Relaxed structures: Hf2SnSiO8

In Hf2SnSiO8, one Si atom in 4 was replaced by B or Ga. All runs used one cell of 48 atoms, in which the atoms and the lattice relaxed.

Hf2SnSiO8 (I-4m2), relaxed in PBE (Quantum ESPRESSO):
{"group": "I-4m2", "cell": {"a": 6.769, "c": 6.423}, "sites": [["Hf", "2a", 0, 0, 0], ["Hf", "2c", 0, 0.5, 0.25], ["O", "8i", 0, 0.1947, 0.2802], ["O", "8i", 0, 0.3188, 0.9238], ["Si", "2d", 0, 0.5, 0.75], ["Sn", "2b", 0, 0, 0.5]]}

B substituting for Si in Hf2SnSiO8 (I-4m2), 1 in 4, spin-polarized, relaxed in PBE (Quantum ESPRESSO):
{"group": "I-42m", "cell": {"a": 9.533, "c": 12.861}, "sites": [["B", "2b", 0, 0, 0.5], ["Hf", "4c", 0, 0.5, 0], ["Hf", "4e", 0, 0, 0.2861], ["Hf", "8i", 0.2464, 0.2464, 0.8798], ["O", "8i", 0.0852, 0.0852, 0.4252], ["O", "8i", 0.0954, 0.0954, 0.9207], ["O", "8i", 0.1496, 0.1496, 0.2457], ["O", "8i", 0.1538, 0.1538, 0.7344], ["O", "16j", 0.0883, 0.4069, 0.8376], ["O", "16j", 0.1521, 0.3471, 0.5193], ["Si", "2a", 0, 0, 0], ["Si", "4d", 0, 0.5, 0.25], ["Sn", "8i", 0.2411, 0.2411, 0.1299]]}

Ga substituting for Si in Hf2SnSiO8 (I-4m2), 1 in 4, spin-polarized, relaxed in PBE (Quantum ESPRESSO):
{"group": "I-42m", "cell": {"a": 9.561, "c": 13.059}, "sites": [["Ga", "2b", 0, 0, 0.5], ["Hf", "4c", 0, 0.5, 0], ["Hf", "4e", 0, 0, 0.2584], ["Hf", "8i", 0.2485, 0.2485, 0.3709], ["O", "8i", 0.0929, 0.0929, 0.9176], ["O", "8i", 0.0944, 0.0944, 0.3978], ["O", "8i", 0.1517, 0.1517, 0.2278], ["O", "8i", 0.1543, 0.1543, 0.7347], ["O", "16j", 0.0898, 0.4087, 0.8357], ["O", "16j", 0.1492, 0.3442, 0.5133], ["Si", "2a", 0, 0, 0], ["Si", "4d", 0, 0.5, 0.25], ["Sn", "8i", 0.2491, 0.2491, 0.6222]]}
